Computed properties of HfZrCrMo3 (R3m)

This crystal was built from HfZrCr4 (F-43m) by replacing 75% of the Cr by Mo in an ordered pattern.

The geometry is from r2SCAN (500 eV cutoff) under symmetry constraints. Values from PBEsol and the machine-learned potential PET-OMat-S follow a separate relaxation.

Computing times, on virtual CPUs of a shared AMD EPYC server
Method | k-points | One run
r2SCAN | 10×10×10 | 2.2 min on 1 CPU
PBEsol | 10×10×10 | 90 s on 1 CPU
r2SCAN (second run) | 10×10×10 | 80 s on 1 CPU
PET-OMat-S | n/a | under 1 s on 1 CPU
One run is the wall time to compute the 6-atom cell from scratch, at fixed geometry with those k-points, plus any analysis of its bands, orbitals and charges, which differs between methods.

The properties listed below are for a state with no moment on Cr. The density of states is a broadened average over interpolated bands, and can be 20% or more from the value at the Fermi level itself.

Formation energy (eV/atom): r2SCAN gives −0.067, PBEsol gives −0.113, PET-OMat-S gives −0.113
Volume per atom (Å³): r2SCAN gives 17.28, PBEsol gives 16.89, PET-OMat-S gives 17.43
Bulk modulus (GPa): PBEsol gives 204, PET-OMat-S gives 187
Density of states within 0.4 eV of E_F (states/eV per atom): r2SCAN gives 0.61, PBEsol gives 0.67
Shear modulus (GPa): PBEsol gives 65, PET-OMat-S gives 58
Debye temperature from elasticity (K): PBEsol gives 333, PET-OMat-S gives 316

It has no band gap in r2SCAN, and the states at the Fermi level are mainly Mo d and Cr d.

At 0 K, r2SCAN finds no imaginary vibration at the zone centre. Its r2SCAN energy of mixing from HfZrCr4 and HfZrMo4 in the F-43m structure is +15 meV/atom.

The crystal is trigonal (R3m). Its primitive cell in extended XYZ format, in Å:
6
Lattice="0 3.7565 3.7565 3.7012 0.0554 3.7012 3.7565 3.7565 0" pbc="T T T"
Cr 4.647 2.866 4.647
Mo 4.675 4.717 2.796
Mo 2.796 2.838 2.796
Mo 2.796 4.717 4.675
Zr 5.599 5.67 5.599
Hf 3.696 0.06 3.696